Relaxed structures: ZrMoZn4

Biaxial strain was applied to ZrMoZn4 in the (111) plane. Positive strain is tensile. The atoms and the rest of the lattice relaxed, so that the only stress is the imposed one.

ZrMoZn4 (F-43m), relaxed in HSEsol (our DFT code):
{"group": "F-43m", "cell": {"a": 7.067}, "sites": [["Mo", "4c", 0.25, 0.25, 0.25], ["Zn", "16e", 0.1241, 0.1241, 0.6241], ["Zr", "4a", 0, 0, 0]]}

ZrMoZn4 (F-43m), relaxed in LDA (CP2K):
{"group": "F-43m", "cell": {"a": 6.996}, "sites": [["Mo", "4d", 0.25, 0.25, 0.75], ["Zn", "16e", 0.1243, 0.1243, 0.3757], ["Zr", "4a", 0, 0, 0]]}

ZrMoZn4 (F-43m), -0.5% biaxial strain in the (111) plane, relaxed in r2SCAN (our DFT code):
{"group": "R3m", "cell": {"a": 4.998, "c": 12.345}, "sites": [["Mo", "3a", 0, 0, 0.2501], ["Zn", "3a", 0, 0, 0.6242], ["Zn", "9b", 0.0019, 0.501, 0.1253], ["Zr", "3a", 0, 0, 0.9997]]}

ZrMoZn4 (F-43m), -0.5% biaxial strain in the (111) plane, relaxed in PBEsol (our DFT code):
{"group": "R3m", "cell": {"a": 4.965, "c": 12.264}, "sites": [["Mo", "3a", 0, 0, 0.7499], ["Zn", "3a", 0, 0, 0.3758], ["Zn", "9b", 0.1676, 0.3352, 0.208], ["Zr", "3a", 0, 0, 0.0003]]}

ZrMoZn4 (F-43m), -0.5% biaxial strain in the (111) plane, relaxed in rMS-RPBEl (VASP):
{"group": "R3m", "cell": {"a": 5.007, "c": 12.366}, "sites": [["Mo", "3a", 0, 0, 0.7498], ["Zn", "3a", 0, 0, 0.3757], ["Zn", "9b", 0.1679, 0.3357, 0.208], ["Zr", "3a", 0, 0, 0.0004]]}

ZrMoZn4 (F-43m), -0.5% biaxial strain in the (111) plane, relaxed in HSE06 (our DFT code):
{"group": "R3m", "cell": {"a": 5.023, "c": 12.406}, "sites": [["Mo", "3a", 0, 0, 0.7498], ["Zn", "3a", 0, 0, 0.3759], ["Zn", "9b", 0.1677, 0.3354, 0.208], ["Zr", "3a", 0, 0, 0.0004]]}

ZrMoZn4 (F-43m), -0.5% biaxial strain in the (111) plane, relaxed in LDA (CP2K):
{"group": "R3m", "cell": {"a": 4.922, "c": 12.163}, "sites": [["Mo", "3a", 0, 0, 0.7498], ["Zn", "3a", 0, 0, 0.3757], ["Zn", "9b", 0.1675, 0.335, 0.208], ["Zr", "3a", 0, 0, 0.0004]]}

ZrMoZn4 (F-43m), +0.5% biaxial strain in the (111) plane, relaxed in r2SCAN (our DFT code):
{"group": "R3m", "cell": {"a": 5.048, "c": 12.263}, "sites": [["Mo", "3a", 0, 0, 0.7502], ["Zn", "3a", 0, 0, 0.3757], ["Zn", "9b", 0.1678, 0.3355, 0.2082], ["Zr", "3a", 0, 0, 0.9996]]}

ZrMoZn4 (F-43m), +0.5% biaxial strain in the (111) plane, relaxed in PBEsol (our DFT code):
{"group": "R3m", "cell": {"a": 5.014, "c": 12.18}, "sites": [["Mo", "3a", 0, 0, 0.2498], ["Zn", "3a", 0, 0, 0.6243], ["Zn", "9b", 0.0021, 0.501, 0.1252], ["Zr", "3a", 0, 0, 0.0004]]}

ZrMoZn4 (F-43m), +0.5% biaxial strain in the (111) plane, relaxed in rMS-RPBEl (VASP):
{"group": "R3m", "cell": {"a": 5.057, "c": 12.283}, "sites": [["Mo", "3a", 0, 0, 0.2498], ["Zn", "3a", 0, 0, 0.624], ["Zn", "9b", 0.0021, 0.501, 0.1252], ["Zr", "3a", 0, 0, 0.0004]]}

ZrMoZn4 (F-43m), +0.5% biaxial strain in the (111) plane, relaxed in HSE06 (our DFT code):
{"group": "R3m", "cell": {"a": 5.074, "c": 12.328}, "sites": [["Mo", "3a", 0, 0, 0.7502], ["Zn", "3a", 0, 0, 0.3758], ["Zn", "9b", 0.1679, 0.3357, 0.2081], ["Zr", "3a", 0, 0, 0.9996]]}

ZrMoZn4 (F-43m), +0.5% biaxial strain in the (111) plane, relaxed in LDA (CP2K):
{"group": "R3m", "cell": {"a": 4.972, "c": 12.074}, "sites": [["Mo", "3a", 0, 0, 0.7502], ["Zn", "3a", 0, 0, 0.3756], ["Zn", "9b", 0.1676, 0.3353, 0.2082], ["Zr", "3a", 0, 0, 0.9996]]}

ZrMoZn4 (F-43m), +1% biaxial strain in the (111) plane, relaxed in r2SCAN (our DFT code):
{"group": "R3m", "cell": {"a": 5.073, "c": 12.223}, "sites": [["Mo", "3a", 0, 0, 0.7503], ["Zn", "3a", 0, 0, 0.3757], ["Zn", "9b", 0.1678, 0.3357, 0.2082], ["Zr", "3a", 0, 0, 0.9993]]}

ZrMoZn4 (F-43m), +1% biaxial strain in the (111) plane, relaxed in PBEsol (our DFT code):
{"group": "R3m", "cell": {"a": 5.039, "c": 12.138}, "sites": [["Mo", "3a", 0, 0, 0.7504], ["Zn", "3a", 0, 0, 0.3757], ["Zn", "9b", 0.1678, 0.3356, 0.2082], ["Zr", "3a", 0, 0, 0.9993]]}

ZrMoZn4 (F-43m), +1% biaxial strain in the (111) plane, relaxed in rMS-RPBEl (VASP):
{"group": "R3m", "cell": {"a": 5.082, "c": 12.239}, "sites": [["Mo", "3a", 0, 0, 0.7503], ["Zn", "3a", 0, 0, 0.376], ["Zn", "9b", 0.1677, 0.3354, 0.2081], ["Zr", "3a", 0, 0, 0.9992]]}

ZrMoZn4 (F-43m), +1% biaxial strain in the (111) plane, relaxed in HSE06 (our DFT code):
{"group": "R3m", "cell": {"a": 5.099, "c": 12.29}, "sites": [["Mo", "3a", 0, 0, 0.7505], ["Zn", "3a", 0, 0, 0.3758], ["Zn", "9b", 0.1679, 0.3358, 0.2082], ["Zr", "3a", 0, 0, 0.9991]]}

ZrMoZn4 (F-43m), +1% biaxial strain in the (111) plane, relaxed in HSEsol (our DFT code):
{"group": "R3m", "cell": {"a": 5.047, "c": 12.163}, "sites": [["Mo", "3a", 0, 0, 0.7505], ["Zn", "3a", 0, 0, 0.3758], ["Zn", "9b", 0.168, 0.3359, 0.2082], ["Zr", "3a", 0, 0, 0.9992]]}

ZrMoZn4 (F-43m), +1% biaxial strain in the (111) plane, relaxed in LDA (CP2K):
{"group": "R3m", "cell": {"a": 4.996, "c": 12.03}, "sites": [["Mo", "3a", 0, 0, 0.7504], ["Zn", "3a", 0, 0, 0.3756], ["Zn", "9b", 0.1677, 0.3354, 0.2082], ["Zr", "3a", 0, 0, 0.9993]]}

ZrMoZn4 (F-43m), +1% biaxial strain in the (111) plane, other dimensions held, relaxed in r2SCAN (our DFT code):
{"group": "R3m", "cell": {"a": 5.073, "c": 12.303}, "sites": [["Mo", "3a", 0, 0, 0.7502], ["Zn", "3a", 0, 0, 0.3757], ["Zn", "9b", 0.1678, 0.3356, 0.2082], ["Zr", "3a", 0, 0, 0.9996]]}

ZrMoZn4 (F-43m), +1% biaxial strain in the (111) plane, other dimensions held, relaxed in PBEsol (our DFT code):
{"group": "R3m", "cell": {"a": 5.039, "c": 12.222}, "sites": [["Mo", "3a", 0, 0, 0.7502], ["Zn", "3a", 0, 0, 0.3757], ["Zn", "9b", 0.1677, 0.3355, 0.2082], ["Zr", "3a", 0, 0, 0.9996]]}

ZrMoZn4 (F-43m), +1% biaxial strain in the (111) plane, other dimensions held, relaxed in rMS-RPBEl (VASP):
{"group": "R3m", "cell": {"a": 5.082, "c": 12.325}, "sites": [["Mo", "3a", 0, 0, 0.7503], ["Zn", "3a", 0, 0, 0.376], ["Zn", "9b", 0.1678, 0.3355, 0.2081], ["Zr", "3a", 0, 0, 0.9995]]}

ZrMoZn4 (F-43m), +1% biaxial strain in the (111) plane, other dimensions held, relaxed in HSE06 (our DFT code):
{"group": "R3m", "cell": {"a": 5.099, "c": 12.367}, "sites": [["Mo", "3a", 0, 0, 0.7503], ["Zn", "3a", 0, 0, 0.3758], ["Zn", "9b", 0.1679, 0.3358, 0.2081], ["Zr", "3a", 0, 0, 0.9995]]}

ZrMoZn4 (F-43m), +1% biaxial strain in the (111) plane, other dimensions held, relaxed in LDA (CP2K):
{"group": "R3m", "cell": {"a": 4.996, "c": 12.117}, "sites": [["Mo", "3a", 0, 0, 0.7502], ["Zn", "3a", 0, 0, 0.3757], ["Zn", "9b", 0.1677, 0.3353, 0.2082], ["Zr", "3a", 0, 0, 0.9996]]}
